ZrPdTe4 (P-3m1)

This crystal was built from HfPdTe4 (P-3m1; itself made from PdTe2 by substitution) by replacing Hf by Zr.

Method
The geometry is from rev-vdW-DF2 (VASP, 450 eV cutoff) under symmetry constraints.

Computing times, on virtual CPUs of a shared server
Method | k-points | One run
rev-vdW-DF2 (VASP) | 11×11×3 | 2.7 min on 1 CPU
r2SCAN+rVV10 (VASP) | 11×11×3 | 7.8 min on 1 CPU
One run is the wall time to compute the 6-atom cell from scratch, at fixed geometry with those k-points, plus any analysis of its bands, orbitals and charges, which differs between methods.

The plasma energy is the unscreened one, from the bands' slopes on the Fermi surface, which was sampled on a fine grid of its own, and not on the k-mesh. It is not the plasmon's energy, which is shifted by transitions between bands. Among metals that have been measured, Drude fits to optical data mostly come within 10% of such values for simple and noble metals. They are up to about 40% lower for transition metals and their compounds, and lower still for strongly correlated ones. The mean over directions is a root mean square. The product ρλ of resistivity and mean free path follows from the Fermi surface alone, which was sampled on a fine grid of its own, and not on the k-mesh. It assumes one mean free path λ for all electrons, and gives neither ρ nor λ by itself. The smaller it is, the less resistivity a thin film's or wire's surfaces add. As a guide to real films it is rough: among metals that have been measured, fits to resistivity against thickness match it for some, and are larger for most, at times tenfold. The mean over directions is a harmonic one, and can be far from the value in any one direction: here the values in the basal plane and along c differ by a factor of up to 2.0.

Properties
Formation energy (eV/atom): rev-vdW-DF2 gives −0.584
Volume per atom (Å³): rev-vdW-DF2 gives 27.52
Drude plasma energy (mean over directions), in eV: rev-vdW-DF2 gives 2.69
Resistivity times mean free path, ρλ (mean over directions), in 10⁻¹⁶ Ω m²: rev-vdW-DF2 gives 34.6

It has no band gap in rev-vdW-DF2, and the states at the Fermi level are mainly Te p and Zr d.

Structure
data_ZrPdTe4
_symmetry_space_group_name_H-M 'P-3m1'
_symmetry_Int_Tables_number 164
_cell_length_a 3.996
_cell_length_b 3.996
_cell_length_c 11.942
_cell_angle_alpha 90
_cell_angle_beta 90
_cell_angle_gamma 120
loop_
_atom_site_label
_atom_site_fract_x
_atom_site_fract_y
_atom_site_fract_z
Pd1 0 0 0
Te1 0.3333 0.6667 0.116
Te2 0.6667 0.3333 0.3503
Zr1 0 0 0.5